Relaxed structures: WMo3S5Se3

In WMo3S5Se3, a fraction x of the Mo atoms was replaced by Hf. Every composition used one cell of 12 atoms with 3 of these sites, and the atoms and the lattice relaxed.

WMo3S5Se3 (Pm), relaxed in optB88-vdW (CP2K):
{"group": "Pm", "cell": {"a": 5.624, "b": 3.249, "c": 12.802, "beta": 90.63}, "sites": [["Mo", "1a", 0.1772, 0, 0.7473], ["Mo", "1b", 0.3246, 0.5, 0.2549], ["Mo", "1b", 0.6643, 0.5, 0.7476], ["S", "1a", 0.1587, 0, 0.1333], ["S", "1a", 0.1654, 0, 0.3776], ["S", "1b", 0.3343, 0.5, 0.6253], ["S", "1b", 0.3396, 0.5, 0.8695], ["S", "1b", 0.6663, 0.5, 0.3741], ["Se", "1a", 0.8344, 0, 0.6145], ["Se", "1a", 0.8421, 0, 0.8803], ["Se", "1b", 0.6588, 0.5, 0.1204], ["W", "1a", 0.8344, 0, 0.2551]]}

WHfMo2S5Se3 (Pm), relaxed in optB88-vdW (CP2K):
{"group": "Pm", "cell": {"a": 5.795, "b": 3.319, "c": 12.632, "beta": 90.88}, "sites": [["Hf", "1b", 0.313, 0.5, 0.2564], ["Mo", "1a", 0.1781, 0, 0.7472], ["Mo", "1b", 0.662, 0.5, 0.7475], ["S", "1a", 0.1529, 0, 0.1272], ["S", "1a", 0.158, 0, 0.3844], ["S", "1b", 0.3333, 0.5, 0.6256], ["S", "1b", 0.3405, 0.5, 0.8691], ["S", "1b", 0.6776, 0.5, 0.3735], ["Se", "1a", 0.8328, 0, 0.6153], ["Se", "1a", 0.8428, 0, 0.8793], ["Se", "1b", 0.6686, 0.5, 0.12], ["W", "1a", 0.8403, 0, 0.2546]]}

WHf2MoS5Se3 (Pm), relaxed in optB88-vdW (CP2K):
{"group": "Pm", "cell": {"a": 5.948, "b": 3.384, "c": 12.622, "beta": 91.21}, "sites": [["Hf", "1b", 0.3199, 0.5, 0.2565], ["Hf", "1b", 0.6608, 0.5, 0.7475], ["Mo", "1a", 0.174, 0, 0.7474], ["S", "1a", 0.1562, 0, 0.1292], ["S", "1a", 0.1628, 0, 0.3825], ["S", "1b", 0.3129, 0.5, 0.6252], ["S", "1b", 0.323, 0.5, 0.87], ["S", "1b", 0.6857, 0.5, 0.3716], ["Se", "1a", 0.8356, 0, 0.6114], ["Se", "1a", 0.8482, 0, 0.8835], ["Se", "1b", 0.6747, 0.5, 0.1208], ["W", "1a", 0.8464, 0, 0.2544]]}

WHf3S5Se3 (Pm), relaxed in optB88-vdW (CP2K):
{"group": "Pm", "cell": {"a": 6.072, "b": 3.479, "c": 12.558, "beta": 91.31}, "sites": [["Hf", "1a", 0.1715, 0, 0.7473], ["Hf", "1b", 0.3165, 0.5, 0.2566], ["Hf", "1b", 0.6617, 0.5, 0.747], ["S", "1a", 0.152, 0, 0.1308], ["S", "1a", 0.1593, 0, 0.3814], ["S", "1b", 0.3293, 0.5, 0.6216], ["S", "1b", 0.3384, 0.5, 0.8732], ["S", "1b", 0.6848, 0.5, 0.3706], ["Se", "1a", 0.8286, 0, 0.6109], ["Se", "1a", 0.8405, 0, 0.8836], ["Se", "1b", 0.6739, 0.5, 0.1221], ["W", "1a", 0.8434, 0, 0.2551]]}
